Tetragonal TlLi2CuO2 from first principles

TlLi2CuO2 was modelled from KLi2CuO2 (I4mm; itself made from KNa2CuO2 by substitution) by replacing K by Tl.

Method
The geometry is from PBEsol (VASP, 520 eV cutoff) under symmetry constraints. Single-point runs followed with MS2 (GPAW). Values from the machine-learned potential MACE-MPA-0 follow a separate relaxation.

Computing times, on virtual CPUs of a shared server
Method | k-points | One run
PBEsol (VASP) | 10×10×10 | not given
MS2 (GPAW) | 10×10×10 | 9.2 min on 4 CPUs
MACE-MPA-0 | n/a | under 1 s on 1 CPU
One run is the wall time to compute the 6-atom cell from scratch, at fixed geometry with those k-points, plus any analysis of its bands, orbitals and charges, which differs between methods.

An atom moved by 0.9 Å as the cell relaxed, so its bonds may not be those that it was built with. Spin-orbit coupling is left out of the properties listed below, though the crystal holds Tl.

Structure
data_TlLi2CuO2
_symmetry_space_group_name_H-M 'I4mm'
_symmetry_Int_Tables_number 107
_cell_length_a 3.865
_cell_length_b 3.865
_cell_length_c 9.924
_cell_angle_alpha 90
_cell_angle_beta 90
_cell_angle_gamma 90
loop_
_atom_site_label
_atom_site_fract_x
_atom_site_fract_y
_atom_site_fract_z
Li1 0 0.5 0.2365
O1 0 0 0.7868
O2 0 0 0.155
Tl1 0 0 0.5101
Cu1 0 0 0.9702

Properties
Property | Method and value
Band gap (eV) | PBEsol gives 0.24, MS2 gives 0.02
Formation energy (eV/atom) | PBEsol gives −1.207, MACE-MPA-0 gives −1.254
Volume per atom (Å³) | PBEsol gives 12.36, MACE-MPA-0 gives 12.81
Bulk modulus (GPa) | MACE-MPA-0 gives 54

Stability
At 0 K, MACE-MPA-0 finds no imaginary vibration in a supercell of 48 atoms.